Crystal record: TiHfSe2Te2 (Pm)

This crystal was built from TiPtSe2Te2 (Pm; itself made from PtSe2 by substitution) by replacing Pt by Hf.

PBE+D3(BJ): plane-wave DFT (VASP), gave the structure
r2SCAN+rVV10: meta-GGA DFT (VASP), relaxed for itself

Computing times, on virtual CPUs of a shared server
Method | k-points | One run
PBE+D3(BJ) (VASP) | 6×9×6 | 3.6 min on 1 CPU
r2SCAN+rVV10 (VASP) | 6×9×6 | 4 min on 4 CPUs
One run is the wall time to compute the 6-atom cell from scratch, at fixed geometry with those k-points, plus any analysis of its bands, orbitals and charges, which differs between methods.

The density of states is a broadened average over interpolated bands, and can be 20% or more from the value at the Fermi level itself.

The crystal is monoclinic (Pm). Its primitive cell in POSCAR format:
TiHfSe2Te2
1.0
6.2972 0 -0.0115
0 -3.6781 0
0.012 0 -6.4035
Ti Se Te Hf
1 2 2 1
Direct
0.9827 0 0.9996
0.7396 0 0.3235
0.7499 0.5 0.844
0.2726 0.5 0.1595
0.2787 0 0.6733
0.9764 0.5 0.5003

Method | Formation energy (eV/atom) | Volume per atom (Å³) | Density of states at E_F (states/eV per atom)
PBE+D3(BJ) | −0.982 | 24.72 | 0.31
r2SCAN+rVV10 | n/a | 26.48 | 0.22

It has no band gap in PBE+D3(BJ). With 8×12×8 k-points in place of 6×9×6, PBE+D3(BJ) gives a density of states at E_F of 0.34 states/eV per atom.